Crystal record: NaSnAs (R-3m)

NaSnAs was built from LiSnAs (R-3m) by replacing Li by Na.

Method
VASP relaxed the cell in r2SCAN+rVV10, with PBE PAW potentials (Na_pv, As, Sn_d), a 520 eV cutoff, Gaussian smearing of 0.1 eV. That geometry also served for the hybrid HSE06 (VASP) and TM (VASP). A copy was also relaxed with rev-vdW-DF2 (VASP).

Computing times, on virtual CPUs of a shared AMD EPYC server
Method | k-points | One run
r2SCAN+rVV10 (VASP) | 10×10×10 | 4.2 min on 16 CPUs
rev-vdW-DF2 (VASP) | 10×10×10 | 2.5 min on 6 CPUs
TM (VASP) | 10×10×10 | 7.5 min on 6 CPUs
HSE06 (VASP) | 6×6×6 | 51 min on 16 CPUs
One run is the wall time to compute the 6-atom cell from scratch, at fixed geometry with those k-points, plus any analysis of its bands, orbitals and charges, which differs between methods.

TM is Tao and Mo's meta-GGA, which comes from an expansion of the density matrix. TM typically makes a semiconductor's gap 1.0 eV too narrow. A review of the runs doubts the band gap from rev-vdW-DF2 (VASP), as a threshold in the analysis may have set a very small gap to zero, or decided whether a gap counts as direct.

Structure
data_NaSnAs
_symmetry_space_group_name_H-M 'R-3m'
_symmetry_Int_Tables_number 166
_cell_length_a 4.332
_cell_length_b 4.332
_cell_length_c 28.027
_cell_angle_alpha 90
_cell_angle_beta 90
_cell_angle_gamma 120
loop_
_atom_site_label
_atom_site_fract_x
_atom_site_fract_y
_atom_site_fract_z
Na1 0 0 0.2007
As1 0 0 0.0862
Sn1 0 0 0.3718

Properties
Method | Band gap (eV) | Formation energy (eV/atom) | Volume per atom (Å³)
r2SCAN+rVV10 | 0.14 | −0.322 | 25.30
HSE06 | 0.24 | n/a | n/a
rev-vdW-DF2 | 0.00 | −0.262 | 26.07
TM | 0.05 | n/a | n/a

Experiment
A sample of this composition has been made, with a cell that fits P63mc (Ochs et al., 2021).